Relaxed structures: Sc4AlN5

A uniaxial stress strained Sc4AlN5 along [100]. Positive strain is tensile. Indices refer to the conventional cell of the ordered crystal (I4/mmm). On the cubic axes of the simpler crystal in which Al and Sc aren't told apart, [100] is of the type <110>. The atoms and the rest of the lattice relaxed, so that the only stress is the imposed one.

Sc4AlN5 (I4/mmm), -2% uniaxial strain along [100], relaxed in PBE (Quantum ESPRESSO):
{"group": "Immm", "cell": {"a": 3.091, "b": 3.16, "c": 22.2}, "sites": [["Al", "2a", 0, 0, 0], ["N", "2c", 0, 0, 0.5], ["N", "4i", 0, 0, 0.0942], ["N", "4i", 0, 0, 0.3009], ["Sc", "4i", 0, 0, 0.1986], ["Sc", "4i", 0, 0, 0.4042]]}

Sc4AlN5 (I4/mmm), -1% uniaxial strain along [100], relaxed in PBE (Quantum ESPRESSO):
{"group": "Immm", "cell": {"a": 3.122, "b": 3.157, "c": 22.142}, "sites": [["Al", "2a", 0, 0, 0], ["N", "2c", 0, 0, 0.5], ["N", "4i", 0, 0, 0.0942], ["N", "4i", 0, 0, 0.3009], ["Sc", "4i", 0, 0, 0.1986], ["Sc", "4i", 0, 0, 0.4042]]}

Sc4AlN5 (I4/mmm), +1% uniaxial strain along [100], relaxed in PBE (Quantum ESPRESSO):
{"group": "Immm", "cell": {"a": 3.152, "b": 3.185, "c": 22.017}, "sites": [["Al", "2a", 0, 0, 0], ["N", "2c", 0, 0, 0.5], ["N", "4i", 0, 0, 0.094], ["N", "4i", 0, 0, 0.3009], ["Sc", "4i", 0, 0, 0.1985], ["Sc", "4i", 0, 0, 0.4042]]}

Sc4AlN5 (I4/mmm), +2% uniaxial strain along [100], relaxed in PBE (Quantum ESPRESSO):
{"group": "Immm", "cell": {"a": 3.15, "b": 3.217, "c": 21.953}, "sites": [["Al", "2a", 0, 0, 0], ["N", "2c", 0, 0, 0.5], ["N", "4i", 0, 0, 0.0939], ["N", "4i", 0, 0, 0.3009], ["Sc", "4i", 0, 0, 0.1985], ["Sc", "4i", 0, 0, 0.4042]]}

Sc4AlN5 (I4/mmm), +2% uniaxial strain along [100], other dimensions held, relaxed in PBE (Quantum ESPRESSO):
{"group": "Immm", "cell": {"a": 3.154, "b": 3.217, "c": 22.08}, "sites": [["Al", "2a", 0, 0, 0], ["N", "2c", 0, 0, 0.5], ["N", "4i", 0, 0, 0.0939], ["N", "4i", 0, 0, 0.3009], ["Sc", "4i", 0, 0, 0.1985], ["Sc", "4i", 0, 0, 0.4044]]}
